Relaxed structures: VFe

Biaxial strain was applied to VFe in the (001) plane. Positive strain is tensile. The atoms and the rest of the lattice relaxed, so that the only stress is the imposed one.

VFe (Pm-3m), spin-polarized, relaxed in revPBE (GPAW):
{"group": "Pm-3m", "cell": {"a": 2.91}, "sites": [["Fe", "1a", 0, 0, 0], ["V", "1b", 0.5, 0.5, 0.5]]}

VFe (Pm-3m), -0.5% biaxial strain in the (001) plane, spin-polarized, relaxed in PBEsol (VASP):
{"group": "P4/mmm", "cell": {"a": 2.824, "c": 2.859}, "sites": [["Fe", "1a", 0, 0, 0], ["V", "1d", 0.5, 0.5, 0.5]]}

VFe (Pm-3m), -0.5% biaxial strain in the (001) plane, spin-polarized, relaxed in revPBE (GPAW):
{"group": "P4/mmm", "cell": {"a": 2.896, "c": 2.926}, "sites": [["Fe", "1a", 0, 0, 0], ["V", "1d", 0.5, 0.5, 0.5]]}

VFe (Pm-3m), -1% biaxial strain in the (001) plane, spin-polarized, relaxed in PBEsol (VASP):
{"group": "P4/mmm", "cell": {"a": 2.81, "c": 2.879}, "sites": [["Fe", "1a", 0, 0, 0], ["V", "1d", 0.5, 0.5, 0.5]]}

VFe (Pm-3m), -1% biaxial strain in the (001) plane, spin-polarized, relaxed in revPBE (GPAW):
{"group": "P4/mmm", "cell": {"a": 2.881, "c": 2.942}, "sites": [["Fe", "1a", 0, 0, 0], ["V", "1d", 0.5, 0.5, 0.5]]}

VFe (Pm-3m), -1.5% biaxial strain in the (001) plane, spin-polarized, relaxed in PBEsol (VASP):
{"group": "P4/mmm", "cell": {"a": 2.796, "c": 2.9}, "sites": [["Fe", "1a", 0, 0, 0], ["V", "1d", 0.5, 0.5, 0.5]]}

VFe (Pm-3m), -1.5% biaxial strain in the (001) plane, other dimensions held, spin-polarized, relaxed in PBEsol (VASP):
{"group": "P4/mmm", "cell": {"a": 2.796, "c": 2.838}, "sites": [["Fe", "1a", 0, 0, 0], ["V", "1d", 0.5, 0.5, 0.5]]}

VFe (Pm-3m), -1.5% biaxial strain in the (001) plane, other dimensions held, spin-polarized, relaxed in revPBE (GPAW):
{"group": "P4/mmm", "cell": {"a": 2.867, "c": 2.91}, "sites": [["Fe", "1a", 0, 0, 0], ["V", "1d", 0.5, 0.5, 0.5]]}
